Relaxed structures: Ba2Bi2Se5

In Ba2Bi2Se5, one Se atom in 20 (next to 3 Bi) was replaced by As or Te. All runs used one cell of 36 atoms, in which the atoms and the lattice relaxed.

Ba2Bi2Se5 (P-3m1), relaxed in HSE06+D3(BJ):
{"group": "P-3m1", "cell": {"a": 4.309, "c": 16.935}, "sites": [["Ba", "2d", "1/3", "2/3", 0.1183], ["Bi", "2c", 0, 0, 0.3447], ["Se", "1a", 0, 0, 0], ["Se", "2d", "1/3", "2/3", 0.4285], ["Se", "2d", "1/3", "2/3", 0.7645]]}

As substituting for Se (next to 3 Bi) in Ba2Bi2Se5 (P-3m1), 1 in 20, spin-polarized, relaxed in r2SCAN+D3(BJ):
{"group": "P3m1", "cell": {"a": 8.771, "c": 17.181}, "sites": [["As", "1a", 0, 0, 0.4232], ["Ba", "1a", 0, 0, 0.1194], ["Ba", "1b", "1/3", "2/3", 0.8828], ["Ba", "3d", 0.3331, 0.1666, 0.883], ["Ba", "3d", 0.5002, 0.0003, 0.1173], ["Bi", "1c", "2/3", "1/3", 0.3385], ["Bi", "1c", "2/3", "1/3", 0.657], ["Bi", "3d", 0.1665, 0.333, 0.6578], ["Bi", "3d", 0.1688, 0.3375, 0.3458], ["Se", "1a", 0, 0, 0.7662], ["Se", "1b", "1/3", "2/3", 0.2295], ["Se", "1b", "1/3", "2/3", 0.5761], ["Se", "1c", "2/3", "1/3", 0.9986], ["Se", "3d", 0.0003, 0.5001, 0.4257], ["Se", "3d", 0.1661, 0.3323, 0.9994], ["Se", "3d", 0.3297, 0.1648, 0.5746], ["Se", "3d", 0.337, 0.1685, 0.2339], ["Se", "3d", 0.5011, 0.0021, 0.7655]]}

As substituting for Se (next to 3 Bi) in Ba2Bi2Se5 (P-3m1), 1 in 20, spin-polarized, relaxed in rVV10:
{"group": "P3m1", "cell": {"a": 8.903, "c": 17.202}, "sites": [["As", "1a", 0, 0, 0.4299], ["Ba", "1a", 0, 0, 0.1188], ["Ba", "1b", "1/3", "2/3", 0.883], ["Ba", "3d", 0.3332, 0.1666, 0.883], ["Ba", "3d", 0.5002, 0.0004, 0.1175], ["Bi", "1c", "2/3", "1/3", 0.341], ["Bi", "1c", "2/3", "1/3", 0.6543], ["Bi", "3d", 0.1668, 0.3335, 0.6561], ["Bi", "3d", 0.167, 0.3341, 0.3476], ["Se", "1a", 0, 0, 0.7663], ["Se", "1b", "1/3", "2/3", 0.2284], ["Se", "1b", "1/3", "2/3", 0.5716], ["Se", "1c", "2/3", "1/3", 0.9985], ["Se", "3d", 0.1662, 0.3325, 0.9993], ["Se", "3d", 0.3295, 0.1648, 0.5704], ["Se", "3d", 0.3353, 0.1676, 0.2335], ["Se", "3d", 0.5003, 0.0006, 0.4296], ["Se", "3d", 0.5008, 0.0015, 0.7658]]}

As substituting for Se (next to 3 Bi) in Ba2Bi2Se5 (P-3m1), 1 in 20, spin-polarized, relaxed in HSE06+D3(BJ):
{"group": "P3m1", "cell": {"a": 8.635, "c": 16.851}, "sites": [["As", "1a", 0, 0, 0.4282], ["Ba", "1a", 0, 0, 0.1204], ["Ba", "1b", "1/3", "2/3", 0.8812], ["Ba", "3d", 0.3331, 0.1665, 0.8819], ["Ba", "3d", 0.5002, 0.0005, 0.1186], ["Bi", "1c", "2/3", "1/3", 0.3422], ["Bi", "1c", "2/3", "1/3", 0.654], ["Bi", "3d", 0.1664, 0.3327, 0.6545], ["Bi", "3d", 0.1691, 0.3381, 0.3487], ["Se", "1a", 0, 0, 0.7638], ["Se", "1b", "1/3", "2/3", 0.2328], ["Se", "1b", "1/3", "2/3", 0.5713], ["Se", "1c", "2/3", "1/3", 0.9988], ["Se", "3d", 0.0005, 0.5002, 0.4306], ["Se", "3d", 0.1664, 0.3328, 0.9994], ["Se", "3d", 0.3284, 0.1642, 0.5695], ["Se", "3d", 0.3365, 0.1682, 0.2365], ["Se", "3d", 0.5016, 0.0031, 0.7628]]}

Te substituting for Se (next to 3 Bi) in Ba2Bi2Se5 (P-3m1), 1 in 20, relaxed in r2SCAN+D3(BJ):
{"group": "P3m1", "cell": {"a": 8.779, "c": 17.371}, "sites": [["Ba", "1a", 0, 0, 0.118], ["Ba", "1b", "1/3", "2/3", 0.8855], ["Ba", "3d", 0.3326, 0.1663, 0.883], ["Ba", "3d", 0.5007, 0.0014, 0.115], ["Bi", "1c", "2/3", "1/3", 0.3367], ["Bi", "1c", "2/3", "1/3", 0.6617], ["Bi", "3d", 0.1677, 0.3354, 0.6612], ["Bi", "3d", 0.1708, 0.3416, 0.3383], ["Se", "1a", 0, 0, 0.7676], ["Se", "1b", "1/3", "2/3", 0.2269], ["Se", "1b", "1/3", "2/3", 0.5789], ["Se", "1c", "2/3", "1/3", 0.9978], ["Se", "3d", 0.0029, 0.5015, 0.4204], ["Se", "3d", 0.0038, 0.5019, 0.7689], ["Se", "3d", 0.1654, 0.3308, 0.9999], ["Se", "3d", 0.3372, 0.1686, 0.5803], ["Se", "3d", 0.3373, 0.1687, 0.2312], ["Te", "1a", 0, 0, 0.4328]]}

Te substituting for Se (next to 3 Bi) in Ba2Bi2Se5 (P-3m1), 1 in 20, relaxed in rVV10:
{"group": "P3m1", "cell": {"a": 8.925, "c": 17.302}, "sites": [["Ba", "1a", 0, 0, 0.1181], ["Ba", "1b", "1/3", "2/3", 0.8851], ["Ba", "3d", 0.3326, 0.1663, 0.8826], ["Ba", "3d", 0.5008, 0.0016, 0.1155], ["Bi", "1c", "2/3", "1/3", 0.3406], ["Bi", "1c", "2/3", "1/3", 0.6591], ["Bi", "3d", 0.1677, 0.3355, 0.6584], ["Bi", "3d", 0.1707, 0.3414, 0.3409], ["Se", "1a", 0, 0, 0.767], ["Se", "1b", "1/3", "2/3", 0.227], ["Se", "1b", "1/3", "2/3", 0.573], ["Se", "1c", "2/3", "1/3", 0.9978], ["Se", "3d", 0.0022, 0.5011, 0.4263], ["Se", "3d", 0.0035, 0.5017, 0.7684], ["Se", "3d", 0.1656, 0.3311, 0.9998], ["Se", "3d", 0.3361, 0.168, 0.2318], ["Se", "3d", 0.3373, 0.1687, 0.5747], ["Te", "1a", 0, 0, 0.437]]}

Te substituting for Se (next to 3 Bi) in Ba2Bi2Se5 (P-3m1), 1 in 20, relaxed in HSE06+D3(BJ):
{"group": "P3m1", "cell": {"a": 8.643, "c": 17.004}, "sites": [["Ba", "1a", 0, 0, 0.1197], ["Ba", "1b", "1/3", "2/3", 0.8844], ["Ba", "3d", 0.3323, 0.1662, 0.8814], ["Ba", "3d", 0.501, 0.0019, 0.1164], ["Bi", "1c", "2/3", "1/3", 0.3417], ["Bi", "1c", "2/3", "1/3", 0.6581], ["Bi", "3d", 0.1678, 0.3356, 0.6571], ["Bi", "3d", 0.1707, 0.3414, 0.342], ["Se", "1a", 0, 0, 0.7641], ["Se", "1b", "1/3", "2/3", 0.2294], ["Se", "1b", "1/3", "2/3", 0.5728], ["Se", "1c", "2/3", "1/3", 0.9974], ["Se", "3d", 0.0027, 0.5014, 0.4264], ["Se", "3d", 0.0045, 0.5022, 0.7658], ["Se", "3d", 0.1653, 0.3305, 0], ["Se", "3d", 0.3369, 0.1684, 0.2345], ["Se", "3d", 0.3381, 0.169, 0.5745], ["Te", "1a", 0, 0, 0.4377]]}
